Crystal record: InGa3N3As (P3m1)

The starting structure is that of GaN (P6_3mc), with 1/4 of the Ga replaced by In and 1/4 of the N replaced by As in one ordered arrangement.

Method
The geometry is from rev-vdW-DF2 (VASP, 520 eV cutoff) under symmetry constraints.

Computing times, on virtual CPUs of a shared server
Method | k-points | One run
rev-vdW-DF2 (VASP) | 15×15×3 | 2.2 min on 8 CPUs
r2SCAN (VASP) | 15×15×3 | 6.4 min on 6 CPUs
One run is the wall time to compute the 8-atom cell from scratch, at fixed geometry with those k-points, plus any analysis of its bands, orbitals and charges, which differs between methods.

A machine-learned potential finds that this structure, once disturbed, distorts and gains at least 52 meV per atom. The density of states is a broadened average over interpolated bands, and can be 20% or more from the value at the Fermi level itself.

Properties
Property | rev-vdW-DF2
Formation energy (eV/atom) | −0.309
Volume per atom (Å³) | 15.20
Density of states at E_F (states/eV per atom) | 0.13

It has no band gap in rev-vdW-DF2.

Structure
The crystal is trigonal (P3m1). Its primitive cell in fractional coordinates:
a, b, c = 3.162, 3.162, 14.051 Å; α, β, γ = 90°, 90°, 120°
N 0 0 0.4423
N 0.6667 0.3333 0.2561
N 0.6667 0.3333 0.6289
Ga 0 0 0.3022
Ga 0.6667 0.3333 0.489
Ga 0 0 0.6775
As 0 0 0.857
In 0.6667 0.3333 0.097